Relaxed structures: ScPdSn

One point defect at a time was put into ScPdSn: Pd vacancy (10-fold site); Sc-on-Pd antisite (10-fold site); Sn vacancy. The perfect cell has 36 atoms. Its lattice was held, and the atoms relaxed.

ScPdSn (P-62c), relaxed in r2SCAN:
{"group": "P-62c", "cell": {"a": 7.462, "c": 7.256}, "sites": [["Pd", "2b", 0, 0, 0.25], ["Pd", "4f", "1/3", "2/3", 0.5331], ["Sc", "6h", 0.0152, 0.4021, 0.25], ["Sn", "6g", 0, 0.7262, 0]]}

ScPdSn (P-62c), relaxed in PBEsol:
{"group": "P-62c", "cell": {"a": 7.433, "c": 7.13}, "sites": [["Pd", "2b", 0, 0, 0.25], ["Pd", "4f", "1/3", "2/3", 0.0342], ["Sc", "6h", 0.016, 0.614, 0.75], ["Sn", "6g", 0, 0.275, 0]]}

A neutral Pd vacancy (10-fold site) in ScPdSn (P-62c), 36-atom cell, relaxed in r2SCAN:
{"group": "P3", "cell": {"a": 7.462, "c": 14.511}, "sites": [["Pd", "1a", 0, 0, 0.1236], ["Pd", "1a", 0, 0, 0.3741], ["Pd", "1a", 0, 0, 0.6218], ["Pd", "1a", 0, 0, 0.8785], ["Pd", "1b", "1/3", "2/3", 0.0162], ["Pd", "1b", "1/3", "2/3", 0.2381], ["Pd", "1b", "1/3", "2/3", 0.51], ["Pd", "1b", "1/3", "2/3", 0.7341], ["Pd", "1c", "2/3", "1/3", 0.498], ["Pd", "1c", "2/3", "1/3", 0.7605], ["Pd", "1c", "2/3", "1/3", 0.9888], ["Sc", "3d", 0.0085, 0.6093, 0.3736], ["Sc", "3d", 0.0115, 0.6115, 0.8746], ["Sc", "3d", 0.3966, 0.388, 0.6249], ["Sc", "3d", 0.3971, 0.3885, 0.1253], ["Sn", "3d", 0.0001, 0.2703, 0.7501], ["Sn", "3d", 0.0007, 0.2755, 0.4979], ["Sn", "3d", 0.2769, 0.0006, 0.001], ["Sn", "3d", 0.2809, 0.0111, 0.2489]]}

A neutral Pd vacancy (10-fold site) in ScPdSn (P-62c), 36-atom cell, relaxed in PBEsol:
{"group": "P3", "cell": {"a": 7.433, "c": 14.26}, "sites": [["Pd", "1a", 0, 0, 0.1238], ["Pd", "1a", 0, 0, 0.3736], ["Pd", "1a", 0, 0, 0.6221], ["Pd", "1a", 0, 0, 0.8785], ["Pd", "1b", "1/3", "2/3", 0.0174], ["Pd", "1b", "1/3", "2/3", 0.2375], ["Pd", "1b", "1/3", "2/3", 0.5109], ["Pd", "1b", "1/3", "2/3", 0.7331], ["Pd", "1c", "2/3", "1/3", 0.4976], ["Pd", "1c", "2/3", "1/3", 0.7619], ["Pd", "1c", "2/3", "1/3", 0.9871], ["Sc", "3d", 0.0078, 0.609, 0.3737], ["Sc", "3d", 0.0131, 0.6126, 0.8747], ["Sc", "3d", 0.3967, 0.3871, 0.6249], ["Sc", "3d", 0.3979, 0.3874, 0.1252], ["Sn", "3d", 0.0013, 0.2763, 0.498], ["Sn", "3d", 0.2718, 0.0001, 0.7502], ["Sn", "3d", 0.2777, 0.0005, 0.001], ["Sn", "3d", 0.2821, 0.0104, 0.2489]]}

A neutral Sc-on-Pd antisite (10-fold site) in ScPdSn (P-62c), 36-atom cell, relaxed in r2SCAN:
36
Lattice="7.4616 0 0 -3.7308 6.4619 0 0 0 14.5111" pbc="T T T"
Pd 0 4.308 0.236
Pd 0 0 1.712
Sc 4.55 0.054 1.759
Sc 1.503 2.495 1.759
Sc 5.14 3.913 1.759
Pd 0 4.308 3.338
Sn -0.986 1.733 3.563
Sn 2.723 4.741 3.563
Sn -1.737 6.45 3.563
Sc 3.731 2.154 4.008
Pd 0 0 5.492
Sc 1.216 2.666 5.52
Sc -2.03 4.076 5.52
Sc 0.814 6.182 5.52
Pd 3.731 2.154 6.841
Sn 2.061 0.067 7.299
Sn 6.373 1.751 7.299
Sn 2.758 4.643 7.299
Pd 0 4.308 7.571
Pd 0 0 9.111
Sc 4.53 0.092 9.119
Sc 1.545 2.493 9.119
Sc 5.117 3.877 9.119
Pd 0 4.308 10.643
Sn -1.025 1.791 10.886
Sn 2.692 4.679 10.886
Sn -1.667 6.454 10.886
Pd 3.731 2.154 11.137
Pd 0 0 12.647
Sc 1.388 2.591 12.683
Sc -2.181 3.965 12.683
Sc 0.793 6.368 12.683
Pd 3.731 2.154 14.389
Sn 2.052 0.001 14.45
Sn 6.434 1.776 14.45
Sn 2.706 4.684 14.45

A neutral Sc-on-Pd antisite (10-fold site) in ScPdSn (P-62c), 36-atom cell, relaxed in PBEsol:
36
Lattice="7.433 0 0 -3.7165 6.4372 0 0 0 14.2598" pbc="T T T"
Pd 0 4.291 0.24
Pd 0 0 1.675
Sc 4.534 0.063 1.738
Sc 1.504 2.479 1.738
Sc 5.111 3.895 1.738
Pd 0 4.291 3.267
Sn -0.986 1.732 3.501
Sn 2.71 4.717 3.501
Sn -1.724 6.425 3.501
Sc 3.717 2.146 3.944
Pd 0 0 5.396
Sc 1.216 2.656 5.411
Sc -2.024 4.056 5.411
Sc 0.808 6.162 5.411
Pd 3.717 2.146 6.75
Sn 2.061 0.06 7.166
Sn 6.35 1.755 7.166
Sn 2.738 4.622 7.166
Pd 0 4.291 7.443
Pd 0 0 8.943
Sc 4.514 0.097 8.957
Sc 1.544 2.48 8.957
Sc 5.092 3.86 8.957
Pd 0 4.291 10.455
Sn -1.023 1.786 10.699
Sn 2.681 4.659 10.699
Sn -1.659 6.43 10.699
Pd 3.717 2.146 10.957
Pd 0 0 12.443
Sc 1.376 2.581 12.465
Sc -2.17 3.955 12.465
Sc 0.793 6.339 12.465
Pd 3.717 2.146 14.125
Sn 2.059 0.001 14.205
Sn 6.403 1.783 14.205
Sn 2.688 4.653 14.205

A neutral Sn vacancy in ScPdSn (P-62c), 36-atom cell, relaxed in r2SCAN:
{"group": "C2", "cell": {"a": 12.924, "b": 7.462, "c": 14.511, "beta": 90.0}, "sites": [["Pd", "4c", 0.0001, 0.0007, 0.3713], ["Pd", "4c", 0.0003, 0.0028, 0.1186], ["Pd", "4c", 0.1666, 0.4998, 0.5155], ["Pd", "4c", 0.1675, 0.499, 0.7377], ["Pd", "4c", 0.168, 0.5051, 0.0135], ["Pd", "4c", 0.1688, 0.5005, 0.2329], ["Sc", "4c", 0.0066, 0.6027, 0.3728], ["Sc", "4c", 0.0082, 0.5922, 0.8811], ["Sc", "4c", 0.1905, 0.2113, 0.8788], ["Sc", "4c", 0.1942, 0.208, 0.3741], ["Sc", "4c", 0.1997, 0.1891, 0.1235], ["Sc", "4c", 0.2004, 0.1879, 0.6262], ["Sn", "2b", 0, 0.2701, 0.5], ["Sn", "4c", 0.0014, 0.2731, 0.2434], ["Sn", "4c", 0.1349, 0.863, 0.7544], ["Sn", "4c", 0.1352, 0.8644, 0.4998], ["Sn", "4c", 0.1357, 0.8617, 0.2456], ["Sn", "4c", 0.136, 0.8664, 0]]}

A neutral Sn vacancy in ScPdSn (P-62c), 36-atom cell, relaxed in PBEsol:
{"group": "C2", "cell": {"a": 12.874, "b": 7.433, "c": 14.26, "beta": 90.0}, "sites": [["Pd", "4c", 0.0002, 0.0003, 0.3721], ["Pd", "4c", 0.0005, 0.0073, 0.1166], ["Pd", "4c", 0.1667, 0.4997, 0.5161], ["Pd", "4c", 0.1673, 0.4988, 0.737], ["Pd", "4c", 0.168, 0.5034, 0.0144], ["Pd", "4c", 0.1689, 0.5004, 0.2322], ["Sc", "4c", 0.007, 0.6036, 0.3727], ["Sc", "4c", 0.0088, 0.5915, 0.8813], ["Sc", "4c", 0.1893, 0.2125, 0.8795], ["Sc", "4c", 0.1942, 0.2084, 0.374], ["Sc", "4c", 0.1995, 0.1883, 0.1234], ["Sc", "4c", 0.2008, 0.1868, 0.6265], ["Sn", "2b", 0, 0.2721, 0.5], ["Sn", "4c", 0.0015, 0.2734, 0.2445], ["Sn", "4c", 0.1345, 0.8632, 0.7552], ["Sn", "4c", 0.1355, 0.8619, 0.2448], ["Sn", "4c", 0.1362, 0.8634, 0.4999], ["Sn", "4c", 0.1369, 0.8636, 0]]}
